Relaxed structures: SiC

In SiC, every Si atom was replaced by Ge or Sn. Each began in the structure of SiC, and the atoms and the lattice relaxed within its symmetry.

GeC (P63/mmc), unstable to distortion according to a learned potential, relaxed in PBE+D3(BJ) (Quantum ESPRESSO):
{"group": "P6_3/mmc", "cell": {"a": 3.228, "c": 7.809}, "sites": [["C", "2b", 0, 0, 0.25], ["Ge", "2c", "1/3", "2/3", 0.25]]}
